MgCd2Hg3Te6 (P3m1)

The starting structure is that of CdTe (F-43m), with 1/2 of the Cd replaced by Hg and 1/6 of the Cd replaced by Mg in one ordered arrangement.

How was it computed?
r2SCAN: meta-GGA DFT (VASP), gave the structure
PBEsol: plane-wave DFT (GPAW), relaxed for itself
PET-MAD-S 1.6: machine-learned potential, relaxed for itself

Computing times, on virtual CPUs of a shared server
Method | k-points | One run
r2SCAN (VASP) | 7×7×1 | not given
r2SCAN (GPAW) | 7×7×1 | 6.9 min on 8 CPUs
PBEsol (GPAW) | 7×7×1 | 1.9 min on 4 CPUs
PET-MAD-S 1.6 | n/a | under 1 s on 1 CPU
One run is the wall time to compute the 12-atom cell from scratch, at fixed geometry with those k-points, plus any analysis of its bands, orbitals and charges, which differs between methods.

What does the calculation predict?
Property | Method and value
Formation energy (eV/atom) | r2SCAN gives −0.456, PBEsol gives −0.344, PET-MAD-S 1.6 gives −0.481
Bulk modulus (GPa) | PET-MAD-S 1.6 gives 37

What is known of its stability?
At 0 K, PET-MAD-S 1.6 finds no imaginary vibration in a supercell of 48 atoms.

Where are the atoms?
The crystal is trigonal (P3m1). Its primitive cell in extended XYZ format, in Å:
12
Lattice="4.6387 0 0 -2.3193 4.0172 0 0 0 22.6319" pbc="T T T"
Mg 0 2.678 15.056
Cd 0 2.678 3.769
Cd 2.319 1.339 7.56
Te 0 0 2.831
Te 0 2.678 6.617
Te 2.319 1.339 10.402
Te 0 0 14.221
Te 0 2.678 17.86
Te 2.319 1.339 21.659
Hg 0 0 22.608
Hg 0 0 11.363
Hg 2.319 1.339 18.82

Mg has 4 Te at 2.80 to 2.81 Å; Cd has 4 Te at 2.84 to 2.85 Å; Hg has 4 Te at 2.84 to 2.86 Å.